Relaxed structures: PdAs2O6

Films of PdAs2O6 with (11-20) faces were cut to different thicknesses. Each has the bulk's composition, and bare surfaces. Indices refer to the conventional cell of the ordered crystal (P-31m). The in-plane lattice was held at the bulk's, and all atoms relaxed.

PdAs2O6 (P-31m), relaxed in r2SCAN (VASP):
{"group": "P-31m", "cell": {"a": 4.854, "c": 4.652}, "sites": [["As", "2d", "1/3", "2/3", 0.5], ["O", "6k", 0, 0.3688, 0.283], ["Pd", "1a", 0, 0, 0]]}

PdAs2O6 (P-31m), relaxed in PBEsol (Quantum ESPRESSO):
{"group": "P-31m", "cell": {"a": 4.904, "c": 4.602}, "sites": [["As", "2d", "1/3", "2/3", 0.5], ["O", "6k", 0, 0.3658, 0.2769], ["Pd", "1a", 0, 0, 0]]}

The (11-20) surface of PdAs2O6 (P-31m), 4.9 Å film, relaxed in r2SCAN (VASP):
18
Lattice="8.4078 0 0 0 4.6524 0 0 0 17.2264" pbc="T T F"
O 2.575 0.77 6.29
O 5.833 0.77 6.29
O 0 4.335 6.35
As 1.341 0.343 7.363
As 7.067 0.343 7.363
Pd 4.204 1.046 7.505
O 0 1.338 8.069
O 1.574 3.569 8.406
O 6.834 3.569 8.406
O 2.63 1.084 8.82
O 5.778 1.084 8.82
O 4.204 3.314 9.157
Pd 0 3.606 9.722
As 2.863 4.31 9.864
As 5.545 4.31 9.864
O 4.204 0.318 10.876
O 1.629 3.883 10.936
O 6.779 3.883 10.936

The (11-20) surface of PdAs2O6 (P-31m), 4.9 Å film, relaxed in PBEsol (Quantum ESPRESSO):
18
Lattice="8.4937 0 0 0 4.6019 0 0 0 17.2264" pbc="T T F"
O 2.632 0.514 6.212
O 5.862 0.514 6.212
O 0 4.107 6.369
As 1.357 0.261 7.341
As 7.137 0.261 7.341
Pd 4.247 0.881 7.398
O 0 1.353 7.946
O 1.552 3.505 8.543
O 6.942 3.505 8.543
O 2.695 1.097 8.684
O 5.798 1.097 8.684
O 4.247 3.249 9.28
Pd 0 3.721 9.828
As 2.89 4.34 9.885
As 5.604 4.34 9.885
O 4.247 0.495 10.857
O 1.615 4.087 11.014
O 6.879 4.087 11.014

The (11-20) surface of PdAs2O6 (P-31m), 7.3 Å film, relaxed in r2SCAN (VASP):
27
Lattice="8.4078 0 0 0 4.6524 0 0 0 19.667" pbc="T T F"
O 2.636 3.865 6.533
O 5.771 3.865 6.533
O 0 4.123 6.92
Pd 4.204 0.379 7.38
O 0 1.852 7.433
As 1.4 3.073 7.395
As 7.007 3.073 7.395
O 2.619 1.63 8.136
O 5.789 1.63 8.136
O 1.508 3.507 9.13
O 6.9 3.507 9.13
O 4.204 3.437 9.395
Pd 0 0 9.834
As 2.845 2.326 9.834
As 5.563 2.326 9.834
O 4.204 1.215 10.272
O 1.508 1.145 10.537
O 6.9 1.145 10.537
O 2.619 3.023 11.532
O 5.789 3.023 11.532
O 0 2.8 12.234
As 1.4 1.58 12.272
As 7.007 1.58 12.272
Pd 4.204 4.274 12.287
O 0 0.529 12.747
O 2.636 0.788 13.134
O 5.771 0.788 13.134

The (11-20) surface of PdAs2O6 (P-31m), 7.3 Å film, relaxed in PBEsol (Quantum ESPRESSO):
27
Lattice="8.4937 0 0 0 4.6019 0 0 0 19.667" pbc="T T F"
O 2.68 3.863 6.507
O 5.814 3.863 6.507
O 0 4.021 6.754
Pd 4.247 0.337 7.393
As 1.42 3.009 7.353
As 7.073 3.009 7.353
O 0 1.77 7.509
O 2.664 1.569 8.118
O 5.83 1.569 8.118
O 1.522 3.5 9.104
O 6.972 3.5 9.104
O 4.247 3.422 9.358
Pd 0 0 9.834
As 2.871 2.301 9.834
As 5.623 2.301 9.834
O 4.247 1.179 10.309
O 1.522 1.102 10.563
O 6.972 1.102 10.563
O 2.664 3.033 11.549
O 5.83 3.033 11.549
O 0 2.831 12.158
As 1.42 1.593 12.314
As 7.073 1.593 12.314
Pd 4.247 4.265 12.274
O 0 0.581 12.913
O 2.68 0.739 13.16
O 5.814 0.739 13.16

The (11-20) surface of PdAs2O6 (P-31m), 9.8 Å film, relaxed in r2SCAN (VASP):
36
Lattice="8.4078 0 0 0 4.6524 0 0 0 22.1076" pbc="T T F"
O 2.642 4.086 6.513
O 5.766 4.086 6.513
O 0 4.453 6.998
O 0 2.155 7.346
Pd 4.204 0.607 7.353
As 1.388 3.369 7.402
As 7.02 3.369 7.402
O 2.59 1.824 8.103
O 5.818 1.824 8.103
O 1.52 3.745 9.141
O 6.888 3.745 9.141
O 4.204 3.588 9.363
As 2.836 2.471 9.784
As 5.572 2.471 9.784
Pd 0 0.285 9.886
O 4.204 1.383 10.247
O 1.527 1.416 10.608
O 6.88 1.416 10.608
O 2.676 3.237 11.5
O 5.731 3.237 11.5
O 0 3.27 11.86
Pd 4.204 4.367 12.221
As 1.368 2.181 12.324
As 7.04 2.181 12.324
O 0 1.064 12.744
O 2.684 0.908 12.967
O 5.723 0.908 12.967
O 1.614 2.828 14.005
O 6.794 2.828 14.005
As 2.816 1.283 14.706
As 5.592 1.283 14.706
O 4.204 2.497 14.762
Pd 0 4.045 14.755
O 4.204 0.199 15.11
O 1.562 0.567 15.594
O 6.846 0.567 15.594

The (11-20) surface of PdAs2O6 (P-31m), 9.8 Å film, relaxed in PBEsol (Quantum ESPRESSO):
36
Lattice="8.4937 0 0 0 4.6019 0 0 0 22.1076" pbc="T T F"
O 2.687 4.063 6.469
O 5.807 4.063 6.469
O 0 4.302 6.764
Pd 4.247 0.548 7.349
As 1.411 3.275 7.344
As 7.082 3.275 7.344
O 0 2.035 7.461
O 2.64 1.756 8.068
O 5.854 1.756 8.068
O 1.533 3.735 9.095
O 6.96 3.735 9.095
O 4.247 3.574 9.32
As 2.865 2.441 9.771
As 5.629 2.441 9.771
Pd 0 0.274 9.855
O 4.247 1.346 10.274
O 1.541 1.364 10.606
O 6.953 1.364 10.606
O 2.706 3.238 11.502
O 5.788 3.238 11.502
O 0 3.256 11.834
As 1.382 2.161 12.336
As 7.112 2.161 12.336
Pd 4.247 4.328 12.253
O 0 1.028 12.787
O 2.713 0.867 13.012
O 5.78 0.867 13.012
O 1.607 2.846 14.039
O 6.887 2.846 14.039
O 4.247 2.567 14.646
As 2.836 1.327 14.764
As 5.658 1.327 14.764
Pd 0 4.054 14.759
O 4.247 0.3 15.343
O 1.56 0.539 15.639
O 6.934 0.539 15.639
